Computed properties of CaPbP2 (I-42d)

This crystal was modelled from MgSiP2 (I-42d) by replacing Si by Pb, then replacing Mg by Ca.

Method
Structure relaxed by HSE06 in the program VASP. Relaxed separately: r2SCAN (VASP) and rSCAN (VASP).

Computing times, on virtual CPUs of a shared Intel Xeon server
Method | k-points | One run
HSE06 (VASP) | 3×3×3 | not given
r2SCAN (VASP) | 6×6×6 | not given
rSCAN (VASP) | 6×6×6 | not given
TASK (GPAW) | 6×6×6 | 12 min on 2 CPUs
PBE0 (VASP) | 3×3×3 | not given
One run is the wall time to compute the 8-atom cell from scratch, at fixed geometry with those k-points, plus any analysis of its bands, orbitals and charges, which differs between methods. Semilocal runs correct the energies, forces and stresses of HSE06 (VASP) for a coarse k-mesh, and a single run's time leaves them out.

The cell's proportions changed by 48% as it relaxed. Spin-orbit coupling is left out of the properties listed below, though the crystal holds Pb. The formation energy's elemental references include orthorhombic P. The HSE06 k-mesh is coarse, which can put its gap about 0.05 eV off.

Properties
Property | HSE06 | r2SCAN | rSCAN
Band gap (eV) | 1.48 | 1.03 | 1.06
Formation energy (eV/atom) | −0.307 | −0.377 | −0.374
Volume per atom (Å³) | 29.66 | 29.27 | 29.41
Harmonic-mean hole mass (m_e) | n/a | 0.51 | 0.52

In HSE06 the gap is direct; the valence edge is mainly P p; the conduction edge is mainly P s, P p and Pb s. PBE0 typically makes a semiconductor's gap 0.5 eV too wide. The hybrid PBE0 in the program VASP disagrees on the band gap, giving 2.08 eV. TASK in the program GPAW disagrees on the harmonic-mean hole mass, giving 0.81 m_e. The machine-learned potential PET-OMAD-S+D3(BJ) has no result, as it relaxes the crystal to another structure.

Structure
The crystal is tetragonal (I-42d). Its primitive cell in JSON:
{"lattice_angstrom": [[5.225, 0.0, 4.7654], [5.225, 0.0, -4.7654], [-5.225, 4.7654, 0.0]], "species": ["Ca", "Ca", "Pb", "Pb", "P", "P", "P", "P"], "fractional": [[0.75, 0.25, 0.5], [0.0, 0.0, 0.0], [0.25, 0.75, 0.5], [0.5, 0.5, 0.0], [0.5923, 0.625, 0.4673], [0.375, 0.8423, 0.9673], [0.1577, 0.125, 0.5327], [0.875, 0.4077, 0.0327]]}